Relaxed structures: Rb2GeClBr5

Biaxial strain was applied to Rb2GeClBr5 in the (001) plane. Positive strain is tensile. The atoms and the rest of the lattice relaxed, so that the only stress is the imposed one.

Rb2GeClBr5 (I4mm), +0.8% biaxial strain in the (001) plane, relaxed in HSE06 (VASP):
{"group": "I4mm", "cell": {"a": 7.586, "c": 10.489}, "sites": [["Br", "2a", 0, 0, 0.4852], ["Br", "8c", 0.2318, 0.2318, 0.2493], ["Cl", "2a", 0, 0, 0.0297], ["Ge", "2a", 0, 0, 0.2484], ["Rb", "4b", 0, 0.5, 0.0003]]}

Rb2GeClBr5 (I4mm), +0.8% biaxial strain in the (001) plane, relaxed in PBEsol (VASP):
{"group": "I4mm", "cell": {"a": 7.393, "c": 10.236}, "sites": [["Br", "2a", 0, 0, 0.4919], ["Br", "8c", 0.2383, 0.2383, 0.2493], ["Cl", "2a", 0, 0, 0.0234], ["Ge", "2a", 0, 0, 0.2485], ["Rb", "4b", 0, 0.5, 0.0002]]}

Rb2GeClBr5 (I4mm), +0.8% biaxial strain in the (001) plane, relaxed in r2SCAN (VASP):
{"group": "I4mm", "cell": {"a": 7.483, "c": 10.334}, "sites": [["Br", "2a", 0, 0, 0.4899], ["Br", "8c", 0.2361, 0.2361, 0.2493], ["Cl", "2a", 0, 0, 0.0251], ["Ge", "2a", 0, 0, 0.2484], ["Rb", "4b", 0, 0.5, 0.0002]]}

Rb2GeClBr5 (I4mm), +1.6% biaxial strain in the (001) plane, relaxed in HSE06 (VASP):
{"group": "I4mm", "cell": {"a": 7.646, "c": 10.405}, "sites": [["Br", "2a", 0, 0, 0.4868], ["Br", "8c", 0.2303, 0.2303, 0.2492], ["Cl", "2a", 0, 0, 0.0284], ["Ge", "2a", 0, 0, 0.2485], ["Rb", "4b", 0, 0.5, 0.0003]]}

Rb2GeClBr5 (I4mm), +1.6% biaxial strain in the (001) plane, relaxed in PBEsol (VASP):
{"group": "I4mm", "cell": {"a": 7.452, "c": 10.145}, "sites": [["Br", "2a", 0, 0, 0.4937], ["Br", "8c", 0.2367, 0.2367, 0.2492], ["Cl", "2a", 0, 0, 0.0217], ["Ge", "2a", 0, 0, 0.2485], ["Rb", "4b", 0, 0.5, 0.0001]]}

Rb2GeClBr5 (I4mm), +1.6% biaxial strain in the (001) plane, relaxed in r2SCAN (VASP):
{"group": "I4mm", "cell": {"a": 7.542, "c": 10.245}, "sites": [["Br", "2a", 0, 0, 0.4916], ["Br", "8c", 0.2346, 0.2346, 0.2493], ["Cl", "2a", 0, 0, 0.0236], ["Ge", "2a", 0, 0, 0.2483], ["Rb", "4b", 0, 0.5, 0.0003]]}

Rb2GeClBr5 (I4mm), +2.4% biaxial strain in the (001) plane, relaxed in HSE06 (VASP):
{"group": "I4mm", "cell": {"a": 7.707, "c": 10.321}, "sites": [["Br", "2a", 0, 0, 0.4884], ["Br", "8c", 0.2287, 0.2287, 0.2492], ["Cl", "2a", 0, 0, 0.027], ["Ge", "2a", 0, 0, 0.2485], ["Rb", "4b", 0, 0.5, 0.0002]]}

Rb2GeClBr5 (I4mm), +2.4% biaxial strain in the (001) plane, relaxed in PBEsol (VASP):
{"group": "I4mm", "cell": {"a": 7.51, "c": 10.056}, "sites": [["Br", "2a", 0, 0, 0.4955], ["Br", "8c", 0.2351, 0.2351, 0.2492], ["Cl", "2a", 0, 0, 0.0201], ["Ge", "2a", 0, 0, 0.2485], ["Rb", "4b", 0, 0.5, 0.0001]]}

Rb2GeClBr5 (I4mm), +2.4% biaxial strain in the (001) plane, relaxed in r2SCAN (VASP):
{"group": "I4mm", "cell": {"a": 7.601, "c": 10.157}, "sites": [["Br", "2a", 0, 0, 0.4933], ["Br", "8c", 0.2331, 0.2331, 0.2492], ["Cl", "2a", 0, 0, 0.022], ["Ge", "2a", 0, 0, 0.2483], ["Rb", "4b", 0, 0.5, 0.0003]]}

Rb2GeClBr5 (I4mm), +2.4% biaxial strain in the (001) plane, other dimensions held, relaxed in HSE06 (VASP):
{"group": "I4mm", "cell": {"a": 7.707, "c": 10.574}, "sites": [["Br", "2a", 0, 0, 0.4834], ["Br", "8c", 0.2286, 0.2286, 0.2491], ["Cl", "2a", 0, 0, 0.0315], ["Ge", "2a", 0, 0, 0.2483], ["Rb", "4b", 0, 0.5, 0.0007]]}

Rb2GeClBr5 (I4mm), +2.4% biaxial strain in the (001) plane, other dimensions held, relaxed in PBEsol (VASP):
{"group": "I4mm", "cell": {"a": 7.51, "c": 10.319}, "sites": [["Br", "2a", 0, 0, 0.4901], ["Br", "8c", 0.2351, 0.2351, 0.2491], ["Cl", "2a", 0, 0, 0.0253], ["Ge", "2a", 0, 0, 0.2485], ["Rb", "4b", 0, 0.5, 0.0004]]}

Rb2GeClBr5 (I4mm), +2.4% biaxial strain in the (001) plane, other dimensions held, relaxed in r2SCAN (VASP):
{"group": "I4mm", "cell": {"a": 7.601, "c": 10.419}, "sites": [["Br", "2a", 0, 0, 0.4882], ["Br", "8c", 0.233, 0.233, 0.2492], ["Cl", "2a", 0, 0, 0.027], ["Ge", "2a", 0, 0, 0.2482], ["Rb", "4b", 0, 0.5, 0.0005]]}
